Relaxed structures: RhIrAl4

In RhIrAl4, one Rh atom in 4 was replaced by Mn, Ni or Ru. All runs used one cell of 24 atoms, in which the atoms and the lattice relaxed.

RhIrAl4 (P4/mmm), relaxed in r2SCAN (VASP):
{"group": "P4/mmm", "cell": {"a": 4.248, "c": 5.584}, "sites": [["Al", "4i", 0, 0.5, 0.2503], ["Ir", "1b", 0, 0, 0.5], ["Rh", "1a", 0, 0, 0]]}

RhIrAl4 (P4/mmm), relaxed in PBEsol (VASP):
{"group": "P4/mmm", "cell": {"a": 4.241, "c": 5.575}, "sites": [["Al", "4i", 0, 0.5, 0.2499], ["Ir", "1b", 0, 0, 0.5], ["Rh", "1a", 0, 0, 0]]}

Mn substituting for Rh in RhIrAl4 (P4/mmm), 1 in 4, spin-polarized, relaxed in r2SCAN (VASP):
{"group": "I4/mmm", "cell": {"a": 8.538, "c": 11.064}, "sites": [["Al", "16n", 0, 0.249, 0.3732], ["Al", "16n", 0, 0.2516, 0.1228], ["Ir", "4d", 0, 0.5, 0.25], ["Ir", "4e", 0, 0, 0.2436], ["Mn", "2a", 0, 0, 0], ["Rh", "2b", 0, 0, 0.5], ["Rh", "4c", 0, 0.5, 0]]}

Mn substituting for Rh in RhIrAl4 (P4/mmm), 1 in 4, spin-polarized, relaxed in PBEsol (VASP):
{"group": "I4/mmm", "cell": {"a": 8.456, "c": 11.117}, "sites": [["Al", "16n", 0, 0.2468, 0.1212], ["Al", "16n", 0, 0.2501, 0.3738], ["Ir", "4d", 0, 0.5, 0.25], ["Ir", "4e", 0, 0, 0.2492], ["Mn", "2a", 0, 0, 0], ["Rh", "2b", 0, 0, 0.5], ["Rh", "4c", 0, 0.5, 0]]}

Ni substituting for Rh in RhIrAl4 (P4/mmm), 1 in 4, relaxed in r2SCAN (VASP):
{"group": "I4/mmm", "cell": {"a": 8.495, "c": 11.062}, "sites": [["Al", "16n", 0, 0.2495, 0.3738], ["Al", "16n", 0, 0.2497, 0.1227], ["Ir", "4d", 0, 0.5, 0.25], ["Ir", "4e", 0, 0, 0.2434], ["Ni", "2a", 0, 0, 0], ["Rh", "2b", 0, 0, 0.5], ["Rh", "4c", 0, 0.5, 0]]}

Ni substituting for Rh in RhIrAl4 (P4/mmm), 1 in 4, relaxed in PBEsol (VASP):
{"group": "I4/mmm", "cell": {"a": 8.481, "c": 11.044}, "sites": [["Al", "16n", 0, 0.2495, 0.3741], ["Al", "16n", 0, 0.2497, 0.1226], ["Ir", "4d", 0, 0.5, 0.25], ["Ir", "4e", 0, 0, 0.2437], ["Ni", "2a", 0, 0, 0], ["Rh", "2b", 0, 0, 0.5], ["Rh", "4c", 0, 0.5, 0]]}

Ru substituting for Rh in RhIrAl4 (P4/mmm), 1 in 4, relaxed in r2SCAN (VASP):
{"group": "I4/mmm", "cell": {"a": 8.487, "c": 11.194}, "sites": [["Al", "16n", 0, 0.2482, 0.1246], ["Al", "16n", 0, 0.2503, 0.3747], ["Ir", "4d", 0, 0.5, 0.25], ["Ir", "4e", 0, 0, 0.2528], ["Rh", "2b", 0, 0, 0.5], ["Rh", "4c", 0, 0.5, 0], ["Ru", "2a", 0, 0, 0]]}

Ru substituting for Rh in RhIrAl4 (P4/mmm), 1 in 4, relaxed in PBEsol (VASP):
{"group": "I4/mmm", "cell": {"a": 8.468, "c": 11.184}, "sites": [["Al", "16n", 0, 0.2484, 0.1245], ["Al", "16n", 0, 0.2504, 0.3749], ["Ir", "4d", 0, 0.5, 0.25], ["Ir", "4e", 0, 0, 0.2527], ["Rh", "2b", 0, 0, 0.5], ["Rh", "4c", 0, 0.5, 0], ["Ru", "2a", 0, 0, 0]]}
